Relaxed structures: V5Si

Films of V5Si with (010) faces were cut to different thicknesses. Each has the bulk's composition, and bare surfaces. The in-plane lattice was held at the bulk's, and all atoms relaxed.

V5Si (Cmmm), relaxed in r2SCAN+D3(BJ)-ATM:
{"group": "Cmmm", "cell": {"a": 4.061, "b": 12.24, "c": 3.108}, "sites": [["Si", "2c", 0, 0.5, 0.5], ["V", "2a", 0, 0, 0], ["V", "4i", 0, 0.33, 0], ["V", "4j", 0, 0.1594, 0.5]]}

The (010) surface of V5Si (Cmmm), 6.1 Å film, relaxed in r2SCAN:
6
Lattice="3.12 0 0 0 4.0768 0 0 0 17.1775" pbc="T T F"
V 0 0 6.556
V 1.56 2.038 6.672
Si 1.56 0 8.589
V 0 2.038 8.589
V 1.56 2.038 10.506
V 0 0 10.622

The (010) surface of V5Si (Cmmm), 6.1 Å film, relaxed in PBEsol:
6
Lattice="3.0836 0 0 0 4.0644 0 0 0 17.1775" pbc="T T F"
V 0 0 6.555
V 1.542 2.032 6.666
Si 1.542 0 8.589
V 0 2.032 8.589
V 1.542 2.032 10.512
V 0 0 10.622

The (010) surface of V5Si (Cmmm), 6.1 Å film, relaxed in r2SCAN+D3(BJ)-ATM:
6
Lattice="3.1082 0 0 0 4.0616 0 0 0 17.1775" pbc="T T F"
V 0 0 6.554
V 1.554 2.031 6.674
Si 1.554 0 8.589
V 0 2.031 8.589
V 1.554 2.031 10.504
V 0 0 10.623

The (010) surface of V5Si (Cmmm), 12.2 Å film, relaxed in r2SCAN:
12
Lattice="3.12 0 0 0 4.0768 0 0 0 23.2881" pbc="T T F"
V 0 0 6.584
V 1.56 2.038 6.663
V 0 2.038 8.526
Si 1.56 0 8.61
V 1.56 2.038 10.534
V 0 0 10.672
V 0 2.038 12.616
V 1.56 0 12.754
Si 1.56 2.038 14.678
V 0 0 14.763
V 1.56 0 16.625
V 0 2.038 16.704

The (010) surface of V5Si (Cmmm), 12.2 Å film, relaxed in PBEsol:
12
Lattice="3.0836 0 0 0 4.0644 0 0 0 23.2881" pbc="T T F"
V 0 0 6.621
V 1.542 2.032 6.656
V 0 2.032 8.528
Si 1.542 0 8.633
V 1.542 2.032 10.543
V 0 0 10.686
V 0 2.032 12.602
V 1.542 0 12.745
Si 1.542 2.032 14.655
V 0 0 14.76
V 1.542 0 16.633
V 0 2.032 16.667

The (010) surface of V5Si (Cmmm), 12.2 Å film, relaxed in r2SCAN+D3(BJ)-ATM:
12
Lattice="3.1082 0 0 0 4.0616 0 0 0 23.2881" pbc="T T F"
V 0 0 6.584
V 1.554 2.031 6.675
V 0 2.031 8.539
Si 1.554 0 8.614
V 1.554 2.031 10.538
V 0 0 10.675
V 0 2.031 12.614
V 1.554 0 12.75
V 0 0 14.749
Si 1.554 2.031 14.675
V 1.554 0 16.613
V 0 2.031 16.704

The (010) surface of V5Si (Cmmm), 18.3 Å film, relaxed in r2SCAN:
18
Lattice="3.12 0 0 0 4.0768 0 0 0 29.3988" pbc="T T F"
V 0 0 6.567
V 1.56 2.038 6.651
V 0 2.038 8.514
Si 1.56 0 8.598
V 1.56 2.038 10.521
V 0 0 10.664
V 0 2.038 12.613
V 1.56 0 12.744
V 0 0 14.699
Si 1.56 2.038 14.699
V 1.56 0 16.655
V 0 2.038 16.785
V 0 0 18.734
V 1.56 2.038 18.878
Si 1.56 0 20.801
V 0 2.038 20.884
V 1.56 2.038 22.748
V 0 0 22.831

The (010) surface of V5Si (Cmmm), 18.3 Å film, relaxed in PBEsol:
18
Lattice="3.0836 0 0 0 4.0644 0 0 0 29.3988" pbc="T T F"
V 0 0 6.622
V 1.542 2.032 6.657
V 0 2.032 8.53
Si 1.542 0 8.638
V 1.542 2.032 10.543
V 0 0 10.693
V 0 2.032 12.615
V 1.542 0 12.743
V 0 0 14.699
Si 1.542 2.032 14.699
V 1.542 0 16.656
V 0 2.032 16.784
V 0 0 18.706
V 1.542 2.032 18.856
Si 1.542 0 20.761
V 0 2.032 20.869
V 1.542 2.032 22.742
V 0 0 22.777

The (010) surface of V5Si (Cmmm), 18.3 Å film, relaxed in r2SCAN+D3(BJ)-ATM:
18
Lattice="3.1082 0 0 0 4.0616 0 0 0 29.3988" pbc="T T F"
V 0 0 6.582
V 1.554 2.031 6.673
V 0 2.031 8.537
Si 1.554 0 8.614
V 1.554 2.031 10.533
V 0 0 10.676
V 0 2.031 12.619
V 1.554 0 12.75
V 0 0 14.699
Si 1.554 2.031 14.699
V 1.554 0 16.649
V 0 2.031 16.779
V 0 0 18.722
V 1.554 2.031 18.865
Si 1.554 0 20.785
V 0 2.031 20.862
V 1.554 2.031 22.726
V 0 0 22.816
